Relaxed structures: GaAl3N4

In GaAl3N4, every Al atom was replaced by Sc, Y or In. Each began in the structure of GaAl3N4, and the atoms and the lattice relaxed within its symmetry.

GaY3N4 (P-43m), relaxed in PBEsol (VASP):
{"group": "P-43m", "cell": {"a": 5.049}, "sites": [["Ga", "1a", 0, 0, 0], ["N", "4e", 0.2327, 0.2327, 0.7673], ["Y", "3c", 0, 0.5, 0.5]]}
